AgZnHgGaS2Se2 (Cm)

This crystal was derived from AgCd2GaS2Se2 (Cm) by replacing Cd by Hg, then replacing 50% of the Hg by Zn in an ordered pattern.

How was it computed?
We optimised the atoms and lattice with plane-wave PBEsol in VASP, keeping the symmetry. For comparison we relaxed it with the hybrid HSE06 (VASP) and the machine-learned potential SevenNet-0.

Computing times, on virtual CPUs of a shared Intel Xeon server
Method | k-points | One run
PBEsol (VASP) | 6×4×6 | not given
r2SCAN (GPAW) | 6×4×6 | 6.3 min on 8 CPUs
B1WC (VASP) | 4×2×4 | not given
HSE06 (VASP) | 4×3×4 | not given
SevenNet-0 | n/a | under 1 s on 1 CPU
One run is the wall time to compute the 8-atom cell from scratch, at fixed geometry with those k-points, plus any analysis of its bands, orbitals and charges, which differs between methods. Semilocal runs correct the energies, forces and stresses of HSE06 (VASP) for a coarse k-mesh, and a single run's time leaves them out.

Spin-orbit coupling is left out of the properties listed below, though the crystal holds Hg. The formation energy's elemental references include the S8 molecule. The HSE06 k-mesh is coarse, which can put its gap about 0.1 eV off.

Where are the atoms?
data_AgZnHgGaS2Se2
_symmetry_space_group_name_H-M 'Cm'
_symmetry_Int_Tables_number 8
_cell_length_a 14.945
_cell_length_b 3.981
_cell_length_c 7.073
_cell_angle_alpha 90
_cell_angle_beta 117.98
_cell_angle_gamma 90
loop_
_atom_site_label
_atom_site_fract_x
_atom_site_fract_y
_atom_site_fract_z
S1 0.0414 0 0.6792
S2 0.5473 0 0.2177
Ga1 0.4886 0 0.457
Se1 0.304 0 0.2814
Se2 0.7981 0 0.835
Ag1 0.9956 0 0.9768
Zn1 0.2198 0 0.8756
Hg1 0.7376 0 0.4332

What is known of its stability?
At 0 K, PBEsol finds no imaginary vibration at the zone centre. Its PBEsol energy of mixing from AgHg2GaS2Se2 and AgZn2GaS2Se2 in the Cm structure is +6 meV/atom.

What does the calculation predict?
Method | Band gap (eV) | Formation energy (eV/atom) | Volume per atom (Å³) | Bulk modulus (GPa)
PBEsol | 0.07 | −0.408 | 23.22 | 58
HSE06 | 1.08 | −0.534 | 24.01 | n/a
SevenNet-0 | n/a | −0.434 | 24.65 | 46

The PBEsol gap is so narrow that the bands may be crossed or inverted.